Crystal record: NaFeHf2O6 (Amm2)

NaFeHf2O6 was modelled from KScTi2O6 (Cm; itself made from BaTiO3 by substitution) by replacing Ti by Hf, then replacing Sc by Fe, then replacing K by Na.

Our DFT code relaxed the cell in r2SCAN, with our DFT code's soft PAW datasets, plane waves to 500 eV, Gaussian smearing of 0.02 eV. That geometry also served for the hybrid HSE06 (VASP). A copy was also relaxed with PBEsol (VASP).

Computing times, on virtual CPUs of a shared Intel Xeon (Granite Rapids) server
Method | k-points | One run
r2SCAN (our DFT code) | 7×7×4 | 1.9 min on 4 CPUs
r2SCAN (VASP) | 7×7×4 | not given
PBEsol (VASP) | 7×7×4 | not given
LAK (VASP) | 7×7×4 | not given
HSE06 (VASP) | 4×4×2 | not given
One run is the wall time to compute the 10-atom cell from scratch, at fixed geometry with those k-points, plus any analysis of its bands, orbitals and charges, which differs between methods.

A machine-learned potential finds that this structure, once disturbed, distorts and gains at least 153 meV per atom. Bulk NaFeHf2O6 was computed with parallel spins. At its relaxed geometry under PBEsol, one antiparallel start ends about 20 meV per magnetic atom lower, so the moment, gap and stability given are not the ground state's.

data_NaFeHf2O6
_symmetry_space_group_name_H-M 'Amm2'
_symmetry_Int_Tables_number 38
_cell_length_a 8.061
_cell_length_b 5.594
_cell_length_c 6.061
_cell_angle_alpha 90
_cell_angle_beta 90
_cell_angle_gamma 90
loop_
_atom_site_label
_atom_site_fract_x
_atom_site_fract_y
_atom_site_fract_z
O1 0.2116 0.2774 0.3019
O2 0 0 0.5421
O3 0.5 0 0.5293
Na1 0.5 0 0.9245
Fe1 0 0 0.8469
Hf1 0.25 0 0.5037

At 0 K, the machine-learned potential CHGNet 0.3.0 finds it unstable, with imaginary vibration in a supercell of 40 atoms (down to 121i cm⁻¹).

Method | Band gap (eV) | Formation energy (eV/atom) | Spin moment per atom (μB) | Volume per atom (Å³)
r2SCAN | 1.23 | −2.688 | 0.50 | 13.67
HSE06 | 2.60 | n/a | 0.50 | n/a
PBEsol | 0.37 | −2.505 | 0.50 | 13.44

In r2SCAN the valence edge is mainly O p; the conduction edge is mainly Fe d. In VASP, r2SCAN gives a band gap of 1.05 eV.